Relaxed structures: Ga3As2Sb

One point defect at a time was put into Ga3As2Sb: Ga vacancy (site 1 of 4); Ga-on-As antisite (site 1 of 2). The perfect cell has 24 atoms. Its lattice was held, and the atoms relaxed.

Ga3As2Sb (R3), relaxed in r2SCAN (VASP):
{"group": "R3", "cell": {"a": 7.107, "c": 20.329}, "sites": [["As", "3a", 0, 0, 0.9575], ["As", "9b", 0.0045, 0.3345, 0.7912], ["Ga", "3a", 0, 0, 0.1646], ["Ga", "3a", 0, 0, 0.4927], ["Ga", "3a", 0, 0, 0.8334], ["Ga", "9b", 0.0191, 0.3484, 0.67], ["Sb", "3a", 0, 0, 0.2937], ["Sb", "3a", 0, 0, 0.6225]]}

Ga3As2Sb (R3), relaxed in PBEsol (GPAW):
{"group": "R3", "cell": {"a": 7.119, "c": 20.342}, "sites": [["As", "3a", 0, 0, 0.0429], ["As", "9b", 0.001, 0.3376, 0.5419], ["Ga", "3a", 0, 0, 0.1669], ["Ga", "3a", 0, 0, 0.5071], ["Ga", "3a", 0, 0, 0.8352], ["Ga", "9b", 0.004, 0.3192, 0.9968], ["Sb", "3a", 0, 0, 0.3776], ["Sb", "3a", 0, 0, 0.7062]]}

Ga3As2Sb (R3), relaxed in MS1 (VASP):
{"group": "R3", "cell": {"a": 7.13, "c": 20.386}, "sites": [["As", "3a", 0, 0, 0.956], ["As", "9b", 0.0045, 0.3362, 0.7912], ["Ga", "3a", 0, 0, 0.1652], ["Ga", "3a", 0, 0, 0.4942], ["Ga", "3a", 0, 0, 0.8311], ["Ga", "9b", 0.0206, 0.352, 0.67], ["Sb", "3a", 0, 0, 0.294], ["Sb", "3a", 0, 0, 0.6239]]}

Ga3As2Sb (R3), relaxed in WC (SIESTA):
{"group": "R3", "cell": {"a": 7.141, "c": 20.393}, "sites": [["As", "3a", 0, 0, 0.9571], ["As", "9b", 0.0045, 0.3346, 0.7914], ["Ga", "3a", 0, 0, 0.1647], ["Ga", "3a", 0, 0, 0.4927], ["Ga", "3a", 0, 0, 0.833], ["Ga", "9b", 0.0189, 0.3482, 0.6699], ["Sb", "3a", 0, 0, 0.2939], ["Sb", "3a", 0, 0, 0.6225]]}

A neutral Ga vacancy (site 1 of 4) in Ga3As2Sb (R3), 24-atom cell, spin-polarized, relaxed in r2SCAN (VASP):
23
Lattice="-7.1067 0 0 -3.5533 -6.1546 0 -3.5533 -2.0515 13.5529" pbc="T T T"
Ga -8.378 -6.14 0.041
Ga -8.199 -1.979 0.029
As -4.833 -4.073 2.307
As -8.35 -6.089 2.525
As -8.327 -2.015 2.51
Ga -10.761 -6.046 3.228
Ga -3.647 -2.079 3.19
Ga -7.077 -4.053 3.354
Sb -10.685 -6.14 5.898
As -7.107 -4.079 5.908
Sb -3.554 -2.063 5.866
Ga -8.229 -6.054 6.821
Ga -4.861 -4.086 6.913
Ga -8.243 -2.146 6.904
As -8.233 -6.186 9.265
As -4.731 -4.115 9.378
As -8.259 -2.084 9.373
Ga -10.58 -6.169 10.122
Ga -7.105 -4.157 10.172
Ga -3.525 -2.071 10.231
As -7.197 -8.026 12.712
Sb -10.209 -6.131 12.777
Sb -7.32 -4.432 12.801

A neutral Ga vacancy (site 1 of 4) in Ga3As2Sb (R3), 24-atom cell, spin-polarized, relaxed in PBEsol (GPAW):
23
Lattice="-7.119 0 0 -3.5595 -6.1652 0 -3.5595 -2.0551 13.5612" pbc="T T T"
Ga -8.4 -6.157 0.032
Ga -8.207 -1.993 0.009
As -4.842 -4.078 2.227
As -8.363 -6.095 2.529
As -8.344 -2.019 2.504
Ga -10.788 -6.047 3.218
Ga -3.659 -2.09 3.182
Ga -7.076 -4.054 3.344
Sb -10.708 -6.143 5.892
As -7.109 -4.08 5.901
Sb -3.559 -2.077 5.86
Ga -8.244 -6.072 6.803
Ga -4.861 -4.093 6.934
Ga -8.259 -2.14 6.908
As -8.249 -6.198 9.263
As -4.738 -4.124 9.413
As -8.275 -2.086 9.396
Ga -10.589 -6.183 10.157
Ga -7.126 -4.17 10.204
Ga -3.537 -2.063 10.249
As -7.246 -7.99 12.742
Sb -10.173 -6.156 12.814
Sb -7.356 -4.48 12.839

A neutral Ga vacancy (site 1 of 4) in Ga3As2Sb (R3), 24-atom cell, spin-polarized, relaxed in WC (SIESTA):
23
Lattice="-7.1409 0 0 -3.5705 -6.1842 0 -3.5705 -2.0614 13.5954" pbc="T T T"
Ga -8.429 -6.172 0.034
Ga -8.231 -1.998 0.011
As -4.857 -4.093 2.233
As -8.389 -6.113 2.537
As -8.368 -2.025 2.511
Ga -10.821 -6.065 3.224
Ga -3.67 -2.097 3.185
Ga -7.096 -4.066 3.354
Sb -10.742 -6.163 5.909
As -7.13 -4.094 5.919
Sb -3.57 -2.085 5.874
Ga -8.266 -6.088 6.821
Ga -8.283 -2.153 6.929
Ga -4.88 -4.107 6.956
As -8.274 -6.215 9.285
As -4.753 -4.135 9.438
As -8.301 -2.093 9.42
Ga -10.623 -6.202 10.177
Ga -7.147 -4.182 10.226
Ga -3.549 -2.067 10.274
As -7.268 -8.014 12.773
Sb -10.206 -6.177 12.844
Sb -7.375 -4.492 12.87

A neutral Ga-on-As antisite (site 1 of 2) in Ga3As2Sb (R3), 24-atom cell, relaxed in r2SCAN (VASP):
24
Lattice="-7.1067 0 0 -3.5533 -6.1546 0 -3.5533 -2.0515 13.5529" pbc="T T T"
Ga -4.703 -4.249 0.05
Ga -8.228 -2.011 0.081
Ga -4.845 -0.019 0.084
As -8.31 -6.136 2.544
As -4.747 -4.113 2.521
As -8.29 -2.041 2.544
Ga -10.672 -6.144 3.334
Ga -3.57 -2.04 3.291
Ga -7.104 -4.085 3.361
As -7.092 -4.002 5.866
Sb -3.577 -1.939 5.944
Sb -10.644 -6.077 5.964
Ga -8.209 -5.865 6.911
Ga -4.856 -4.007 6.868
Ga -8.251 -2.085 6.869
Ga -8.277 -6.256 9.345
As -4.715 -4.132 9.316
As -8.33 -2.161 9.323
Ga -10.645 -6.257 9.944
Ga -7.048 -4.157 10.005
Ga -3.564 -2.073 10.212
Sb -10.675 -6.2 12.621
Sb -7.109 -4.15 12.67
As -3.542 -2.121 12.722

A neutral Ga-on-As antisite (site 1 of 2) in Ga3As2Sb (R3), 24-atom cell, relaxed in PBEsol (GPAW):
24
Lattice="-7.119 0 0 -3.5595 -6.1652 0 -3.5595 -2.0551 13.5612" pbc="T T T"
Ga -4.712 -4.246 0.042
Ga -8.243 -2.02 0.078
Ga -4.839 -0.016 0.087
As -4.756 -4.121 2.519
As -8.304 -2.048 2.548
As -8.322 -6.149 2.555
Ga -10.694 -6.155 3.341
Ga -3.575 -2.05 3.298
Ga -7.115 -4.093 3.363
As -7.105 -4.003 5.865
Sb -3.586 -1.937 5.94
Sb -10.665 -6.085 5.968
Ga -8.226 -5.884 6.918
Ga -4.858 -4.009 6.874
Ga -8.273 -2.081 6.872
As -4.723 -4.14 9.331
As -8.349 -2.169 9.335
Ga -8.29 -6.27 9.352
Ga -10.665 -6.271 9.945
Ga -7.071 -4.18 10.015
Ga -3.573 -2.08 10.215
Sb -10.691 -6.205 12.619
Sb -7.118 -4.148 12.677
As -3.543 -2.12 12.726

A neutral Ga-on-As antisite (site 1 of 2) in Ga3As2Sb (R3), 24-atom cell, relaxed in WC (SIESTA):
24
Lattice="-7.1409 0 0 -3.5705 -6.1842 0 -3.5705 -2.0614 13.5954" pbc="T T T"
Ga -4.725 -4.266 0.046
Ga -8.265 -2.021 0.08
Ga -4.863 -0.017 0.085
As -4.769 -4.136 2.527
As -8.349 -6.168 2.558
As -8.328 -2.053 2.554
Ga -3.585 -2.057 3.3
Ga -10.724 -6.174 3.351
Ga -7.137 -4.106 3.368
As -7.124 -4.021 5.879
Sb -10.691 -6.107 5.99
Sb -3.593 -1.947 5.955
Ga -8.239 -5.901 6.94
Ga -4.875 -4.024 6.894
Ga -8.292 -2.096 6.892
Ga -8.318 -6.283 9.374
As -4.746 -4.151 9.356
As -8.375 -2.168 9.359
Ga -10.695 -6.282 9.97
Ga -7.103 -4.189 10.038
Ga -3.591 -2.079 10.232
Sb -10.726 -6.226 12.654
Sb -7.141 -4.163 12.712
As -3.556 -2.127 12.753
